Relaxed structures: Nb4O5

In Nb4O5, one O atom in 20 (site 2 of 2) was replaced by C or As. All runs used one cell of 36 atoms, in which the atoms and the lattice relaxed.

C substituting for O (site 2 of 2) in Nb4O5 (P42/nmc), 1 in 20, relaxed in r2SCAN:
36
Lattice="6.6417 -0.0325 4.8337 -0.0325 6.6417 4.8337 0.0102 -6.664 4.8648" pbc="T T T"
O 0.006 -0.009 2.345
Nb 0.034 -4.655 3.468
Nb 3.299 -1.378 3.815
Nb 3.316 1.335 3.839
O 3.285 -3.307 4.849
O 1.397 -1.42 4.849
O 1.434 1.398 4.821
O 5.221 1.388 4.834
O 3.274 3.335 4.834
O 1.391 5.218 4.834
O 1.47 -5.208 4.868
Nb 1.342 3.288 5.8
Nb 1.356 -3.321 5.883
Nb 4.633 -0.056 6.23
Nb 1.968 -6.655 6.276
Nb 1.939 -0.008 6.261
O 4.688 1.855 7.193
O 1.852 4.732 7.222
O 1.941 -4.762 7.27
O 4.764 -4.743 7.34
O 1.887 -1.907 7.31
O 4.72 -1.939 7.275
O 1.884 1.899 7.257
O 4.707 4.678 7.263
O -0.013 -0.029 7.353
Nb 6.577 1.848 8.223
Nb 6.627 -1.994 8.271
Nb 6.6 4.652 8.256
Nb 3.331 -1.397 8.732
Nb 3.374 1.41 8.722
O 5.221 -1.489 9.711
C 5.301 1.286 9.683
O 5.153 5.149 9.665
Nb 5.176 3.213 10.644
Nb 5.284 -3.371 10.693
Nb 4.739 0.01 11.143

C substituting for O (site 2 of 2) in Nb4O5 (P42/nmc), 1 in 20, relaxed in PBEsol:
36
Lattice="6.6044 -0.029 4.7984 -0.029 6.6044 4.7984 0.0072 -6.6263 4.8287" pbc="T T T"
O 0.001 -0.014 2.324
Nb 0.032 -4.634 3.431
Nb 3.28 -1.373 3.801
Nb 3.298 1.335 3.824
O 1.459 -5.182 4.829
O 3.267 -3.289 4.814
O 1.385 -1.407 4.814
O 1.421 1.392 4.787
O 5.199 1.377 4.798
O 3.263 3.313 4.798
O 1.383 5.192 4.798
Nb 1.351 -3.302 5.826
Nb 1.335 3.274 5.758
Nb 1.955 -6.617 6.24
Nb 4.612 -0.054 6.196
Nb 1.919 -0.004 6.227
O 4.657 1.854 7.138
O 1.929 -4.731 7.218
O 4.685 -1.93 7.218
O 1.879 1.897 7.207
O 1.849 4.707 7.174
O 4.68 4.653 7.208
O 4.729 -4.708 7.287
O 1.876 -1.9 7.251
O -0.008 -0.022 7.303
Nb 6.541 1.846 8.149
Nb 6.587 -1.97 8.199
Nb 6.566 4.628 8.186
Nb 3.309 -1.386 8.667
Nb 3.36 1.392 8.663
O 5.191 -1.472 9.638
C 5.281 1.273 9.612
O 5.131 5.124 9.596
Nb 5.248 -3.349 10.601
Nb 5.161 3.194 10.561
Nb 4.707 0.013 11.075

As substituting for O (site 2 of 2) in Nb4O5 (P42/nmc), 1 in 20, relaxed in r2SCAN:
36
Lattice="6.6242 -0.081 4.79 -0.081 6.6242 4.79 -0.0735 -6.7787 5.0076" pbc="T T T"
O -0.001 -0.035 2.26
Nb 0.101 2.011 3.161
Nb 3.325 1.308 3.807
Nb 3.214 -1.432 3.863
O 5.132 -1.548 4.846
O 5.205 1.338 4.79
O 1.492 1.421 4.779
O 3.206 3.337 4.79
O 1.363 5.181 4.79
O 3.228 -3.382 4.899
O 1.325 -1.48 4.899
O 1.394 -5.286 4.952
Nb 1.26 3.248 5.767
Nb 1.277 -3.369 5.935
Nb 4.588 -0.094 6.245
Nb 1.891 -0.053 6.289
Nb 1.849 -6.78 6.39
O 4.675 1.813 7.191
O 1.711 4.667 7.225
O 1.91 -4.824 7.332
O 4.634 -1.99 7.326
O 1.755 1.836 7.261
O 4.588 4.56 7.256
O 4.656 -4.911 7.396
O 1.803 -1.947 7.363
O -0.119 -0.154 7.538
Nb 6.545 4.621 8.198
Nb 6.563 -4.824 8.342
Nb 6.523 -2.127 8.299
Nb 3.208 1.341 8.723
Nb 3.222 -1.496 8.821
As 5.528 0.861 9.689
O 5.048 -1.727 9.809
Nb 5.047 3.181 10.655
Nb 5.161 -3.561 10.781
Nb 4.459 -0.336 11.427

As substituting for O (site 2 of 2) in Nb4O5 (P42/nmc), 1 in 20, relaxed in PBEsol:
36
Lattice="6.5821 -0.0795 4.7514 -0.0795 6.5821 4.7514 -0.0766 -6.7381 4.9706" pbc="T T T"
O -0.013 -0.05 2.242
Nb 0.104 2.005 3.13
Nb 3.188 -1.427 3.845
Nb 3.31 1.308 3.786
O 1.481 1.416 4.742
O 5.097 -1.546 4.81
O 5.187 1.315 4.751
O 3.183 3.32 4.751
O 1.35 5.153 4.751
O 1.39 -5.253 4.912
O 3.209 -3.365 4.861
O 1.306 -1.462 4.861
Nb 1.248 3.235 5.724
Nb 1.271 -3.344 5.877
Nb 4.561 -0.1 6.206
Nb 1.86 -0.042 6.25
Nb 1.833 -6.73 6.353
O 4.648 1.8 7.141
O 1.755 1.841 7.212
O 4.545 4.518 7.2
O 1.696 4.65 7.169
O 4.626 -4.884 7.332
O 1.908 -4.78 7.273
O 4.585 -1.991 7.262
O 1.776 -1.932 7.305
O -0.106 -0.143 7.48
Nb 6.495 4.593 8.12
Nb 6.469 -2.096 8.224
Nb 6.526 -4.796 8.267
Nb 3.191 -1.483 8.749
Nb 3.201 1.326 8.657
As 5.532 0.814 9.612
O 5.01 -1.717 9.732
Nb 5.021 3.146 10.567
Nb 5.118 -3.546 10.688
Nb 4.421 -0.339 11.343
